Relaxed structures: CuIrS2

In CuIrS2, one Ir atom in 8 was replaced by Ti, Sn or Pt. All runs used one cell of 32 atoms, in which the atoms and the lattice relaxed.

CuIrS2 (P21/m), relaxed in r2SCAN+D3(BJ)-ATM:
{"group": "P2_1/m", "cell": {"a": 6.174, "b": 3.567, "c": 6.896, "beta": 107.34}, "sites": [["Cu", "2e", 0.1947, 0.75, 0.0031], ["Ir", "2e", 0.2508, 0.25, 0.5089], ["S", "2e", 0.135, 0.75, 0.6809], ["S", "2e", 0.3497, 0.75, 0.3255]]}

Ti substituting for Ir in CuIrS2 (P21/m), 1 in 8, spin-polarized, relaxed in r2SCAN:
32
Lattice="3.9849 0 6.5844 -6.125 7.1747 0.0993 -6.125 -7.1747 0.0993" pbc="T T T"
Cu -1.219 0.77 0.029
Cu -7.344 -2.563 0.128
Cu -4.875 2.691 0.086
Cu -5.224 -4.484 0.166
S -1.557 -2.593 2.029
S -7.682 0.799 2.129
S -4.753 -0.88 2.232
S -1.546 0.911 2.151
S -4.736 2.691 2.235
S -4.753 6.261 2.232
S -4.699 -4.484 2.255
S -7.671 -2.704 2.25
Ir -2.607 -0.866 3.278
Ir -2.6 2.691 3.313
Ti -2.237 -4.484 3.401
Ir -8.732 -0.928 3.377
Ir 0.458 0.899 3.38
Ir -5.667 -2.693 3.479
Ir -5.725 0.904 3.468
Ir -5.725 4.477 3.468
S -0.614 -0.887 4.53
S -3.575 0.882 4.509
S -0.577 2.691 4.538
S -3.575 4.499 4.509
S -3.539 -6.34 4.583
S -3.539 -2.628 4.583
S -6.739 -0.907 4.629
S -6.448 2.691 4.891
Cu -3.282 0.656 6.621
Cu -3.282 4.725 6.621
Cu -1.026 -0.87 6.664
Cu -7.151 -0.923 6.763

Ti substituting for Ir in CuIrS2 (P21/m), 1 in 8, spin-polarized, relaxed in PBEsol:
32
Lattice="3.9367 0 6.4813 -6.1096 7.0744 0.1332 -6.1096 -7.0744 0.1332" pbc="T T T"
Cu -5.419 -4.421 0.155
S -1.564 -2.612 2.016
S -7.673 0.843 2.149
S -1.557 0.877 2.12
S -4.721 -4.421 2.232
S -4.778 -0.871 2.241
S -4.767 2.653 2.231
S -4.778 6.177 2.241
S -7.666 -2.646 2.253
Ir -2.619 -0.885 3.231
Ir -2.612 2.653 3.244
Ir 0.427 0.89 3.346
Ir -8.728 -0.883 3.365
Ti -2.109 -4.421 3.479
Ir -5.683 -2.659 3.48
Ir -5.743 0.909 3.483
Ir -5.743 4.397 3.483
S -3.565 0.863 4.449
S -3.565 4.443 4.449
S -3.541 -6.203 4.523
S -3.541 -2.64 4.523
S -0.645 -0.88 4.486
S -0.623 2.653 4.481
S -6.755 -0.889 4.619
S -6.325 2.653 4.982
Cu 2.804 0.744 6.503
Cu -3.305 -2.513 6.637
Cu -1.145 -0.871 6.589
Cu -3.197 0.739 6.559
Cu -1.121 2.653 6.58
Cu -3.197 4.567 6.559
Cu -7.255 -0.898 6.722

Ti substituting for Ir in CuIrS2 (P21/m), 1 in 8, spin-polarized, relaxed in r2SCAN+D3(BJ)-ATM:
32
Lattice="3.926 0 6.5389 -6.0959 7.1413 0.1358 -6.0959 -7.1413 0.1358" pbc="T T T"
Cu -1.217 0.768 0.035
Cu -4.871 2.678 0.111
Cu -5.321 -4.463 0.166
Cu -7.313 -2.553 0.171
S -1.578 -2.59 2.031
S -1.565 0.905 2.146
S -4.701 -4.463 2.245
S -7.674 0.805 2.167
S -7.661 -2.691 2.281
S -4.755 -0.872 2.251
S -4.743 2.678 2.254
S -4.755 6.228 2.251
Ir -2.612 -0.863 3.281
Ir -2.606 2.678 3.314
Ti -2.213 -4.463 3.429
Ir -8.708 -0.922 3.417
Ir 0.44 0.898 3.36
Ir -5.656 -2.684 3.496
Ir -5.719 0.904 3.498
Ir -5.719 4.452 3.498
S -0.62 -0.879 4.526
S -3.568 0.878 4.519
S -0.584 2.678 4.528
S -3.568 4.478 4.519
S -3.531 -6.303 4.587
S -3.531 -2.623 4.587
S -6.716 -0.907 4.662
S -6.394 2.678 4.957
Cu -1.06 -0.856 6.645
Cu -3.289 0.669 6.627
Cu -3.289 4.687 6.627
Cu -7.156 -0.93 6.781

Sn substituting for Ir in CuIrS2 (P21/m), 1 in 8, relaxed in r2SCAN:
32
Lattice="4.1379 0 6.6285 -6.2479 7.1927 0.0336 -6.2479 -7.1927 0.0336" pbc="T T T"
Cu -5.147 -0.894 0.032
Cu -1.264 0.468 0.047
Cu -4.857 2.697 0.049
Cu -4.886 -4.495 0.054
Cu -7.512 -2.266 0.08
Cu -11.395 -0.904 0.066
S -1.457 -2.55 2.044
S -7.705 0.751 2.077
S -1.542 0.889 2.15
S -4.913 -4.495 2.165
S -7.79 -2.687 2.183
S -4.762 -0.904 2.178
S -4.716 2.697 2.19
S -4.762 6.298 2.178
Sn -2.602 -4.495 3.333
Ir -8.86 -0.918 3.306
Ir -2.612 -0.88 3.272
Ir -2.604 2.697 3.304
Ir -5.778 -2.68 3.413
Ir -5.733 0.88 3.387
Ir 0.47 0.882 3.379
Ir -5.733 4.514 3.387
S -0.591 -0.903 4.52
S -3.612 0.877 4.487
S -0.582 2.697 4.537
S -3.612 4.517 4.487
S -3.695 -6.465 4.597
S -3.695 -2.525 4.597
S -6.839 -0.895 4.554
S -6.616 2.697 4.636
Cu -3.299 0.465 6.592
Cu -3.299 4.93 6.592

Sn substituting for Ir in CuIrS2 (P21/m), 1 in 8, relaxed in PBEsol:
32
Lattice="4.1283 0 6.5618 -6.2244 7.1476 0.0276 -6.2244 -7.1476 0.0276" pbc="T T T"
Cu -5.131 -0.926 0.042
Cu -1.132 0.578 0.037
Cu -7.357 -2.365 0.065
Cu -11.355 -0.861 0.069
Cu -4.936 2.68 0.057
S -1.415 -2.504 2.011
S -7.639 0.717 2.039
S -4.942 -4.467 2.128
S -1.513 0.892 2.136
S -7.738 -2.679 2.163
S -4.74 -0.906 2.175
S -4.711 2.68 2.183
S -4.74 6.266 2.175
Sn -2.582 -4.467 3.237
Ir -2.592 -0.873 3.223
Ir -8.816 -0.914 3.251
Ir -2.589 2.68 3.256
Ir -5.753 -2.671 3.396
Ir -5.713 0.871 3.363
Ir 0.472 0.884 3.368
Ir -5.713 4.49 3.363
S -3.588 0.873 4.429
S -3.588 4.487 4.429
S -3.658 -6.42 4.531
S -3.658 -2.514 4.531
S -6.817 -0.887 4.504
S -0.592 -0.9 4.477
S -0.597 2.68 4.494
S -6.618 2.68 4.59
Cu -3.201 0.435 6.505
Cu -3.201 4.926 6.505
Cu -1.101 -4.467 6.581

Sn substituting for Ir in CuIrS2 (P21/m), 1 in 8, relaxed in r2SCAN+D3(BJ)-ATM:
32
Lattice="4.1153 0 6.6159 -6.2207 7.1627 0.0378 -6.2207 -7.1627 0.0378" pbc="T T T"
Cu -5.124 -0.891 0.036
Cu -1.252 0.463 0.049
Cu -4.866 -4.477 0.058
Cu -7.473 -2.253 0.086
Cu -11.344 -0.899 0.074
Cu -4.846 2.686 0.051
S -1.457 -2.543 2.037
S -7.678 0.753 2.074
S -1.539 0.886 2.143
S -4.894 -4.477 2.164
S -7.759 -2.676 2.181
S -4.743 -0.901 2.175
S -4.7 2.686 2.185
S -4.743 6.273 2.175
Sn -2.593 -4.477 3.331
Ir -8.824 -0.913 3.306
Ir -2.604 -0.877 3.268
Ir -2.596 2.686 3.299
Ir -5.755 -2.669 3.414
Ir -5.711 0.877 3.385
Ir 0.465 0.878 3.376
Ir -5.711 4.495 3.385
S -0.59 -0.901 4.518
S -3.598 0.875 4.485
S -0.583 2.686 4.535
S -3.598 4.497 4.485
S -3.679 -6.436 4.598
S -3.679 -2.517 4.598
S -6.81 -0.89 4.556
S -6.59 2.686 4.637
Cu -3.286 0.466 6.585
Cu -3.286 4.906 6.585

Pt substituting for Ir in CuIrS2 (P21/m), 1 in 8, relaxed in r2SCAN:
32
Lattice="4.099 0 6.5794 -6.1973 7.1715 0.0385 -6.1973 -7.1715 0.0385" pbc="T T T"
Cu -7.436 -2.37 0.047
Cu -5.086 -0.861 0.041
Cu -1.239 0.577 0.008
Cu -4.876 -4.482 0.054
Cu -11.283 -0.932 0.08
Cu -4.873 2.689 0.051
S -1.513 -2.631 2.084
S -7.71 0.838 2.123
S -1.521 0.892 2.123
S -4.714 -4.482 2.193
S -7.718 -2.685 2.162
S -4.734 -0.888 2.175
S -4.706 2.689 2.186
S -4.734 6.267 2.175
Ir -2.588 -0.881 3.25
Pt -2.585 -4.482 3.29
Ir -8.786 -0.911 3.288
Ir -2.583 2.689 3.277
Ir -5.709 -2.679 3.394
Ir -5.712 0.891 3.386
Ir 0.488 0.886 3.355
Ir -5.712 4.488 3.386
S -3.588 -6.353 4.509
S -3.588 -2.612 4.509
S -6.779 -0.901 4.532
S -0.582 -0.891 4.493
S -3.58 0.883 4.473
S -6.749 2.689 4.538
S -0.562 2.689 4.499
S -3.58 4.495 4.473
Cu -3.295 0.58 6.593
Cu -3.295 4.799 6.593

Pt substituting for Ir in CuIrS2 (P21/m), 1 in 8, relaxed in PBEsol:
32
Lattice="4.1154 0 6.5141 -6.1871 7.1187 0.0162 -6.1871 -7.1187 0.0162" pbc="T T T"
Cu -5.178 -4.449 0.036
Cu -5.141 -0.87 0.042
Cu -5.101 2.67 0.042
Cu -11.328 -0.91 0.059
S -4.755 -4.449 2.143
S -7.671 -2.666 2.104
S -1.461 -2.639 2.068
S -7.648 0.859 2.084
S -1.484 0.887 2.088
S -4.72 -0.888 2.156
S -4.714 2.67 2.154
S -4.72 6.227 2.156
Pt -2.559 -4.449 3.192
Ir -8.749 -0.895 3.199
Ir -2.562 -0.885 3.183
Ir -2.563 2.67 3.188
Ir 0.486 0.886 3.346
Ir -5.701 -2.666 3.362
Ir -5.691 0.888 3.36
Ir -5.691 4.451 3.36
S -3.556 -6.263 4.407
S -3.556 -2.636 4.407
S -0.588 -0.889 4.448
S -3.539 0.884 4.387
S -0.596 2.67 4.446
S -3.539 4.455 4.387
S -6.775 -0.891 4.464
S -6.737 2.67 4.48
Cu -3.128 -2.606 6.512
Cu -3.115 0.791 6.495
Cu 3.059 0.827 6.495
Cu -3.115 4.548 6.495

Pt substituting for Ir in CuIrS2 (P21/m), 1 in 8, relaxed in r2SCAN+D3(BJ)-ATM:
32
Lattice="4.0792 0 6.5673 -6.1729 7.1405 0.0419 -6.1729 -7.1405 0.0419" pbc="T T T"
Cu -5.068 -0.859 0.044
Cu -1.224 0.57 0.009
Cu -4.871 -4.463 0.056
Cu -7.397 -2.355 0.051
Cu -11.241 -0.926 0.086
Cu -4.865 2.678 0.053
S -1.51 -2.622 2.077
S -7.683 0.837 2.119
S -1.517 0.889 2.116
S -4.7 -4.463 2.188
S -7.69 -2.674 2.158
S -4.716 -0.885 2.171
S -4.691 2.678 2.182
S -4.716 6.24 2.171
Ir -2.58 -0.879 3.245
Pt -2.577 -4.463 3.285
Ir -8.753 -0.907 3.287
Ir -2.574 2.678 3.271
Ir -5.688 -2.667 3.393
Ir -5.692 0.887 3.385
Ir 0.485 0.882 3.352
Ir -5.692 4.468 3.385
S -3.575 -6.323 4.509
S -3.575 -2.603 4.509
S -6.753 -0.897 4.533
S -0.58 -0.888 4.491
S -3.568 0.88 4.472
S -6.725 2.678 4.54
S -0.562 2.678 4.497
S -3.568 4.476 4.472
Cu -3.281 0.574 6.585
Cu -3.281 4.782 6.585
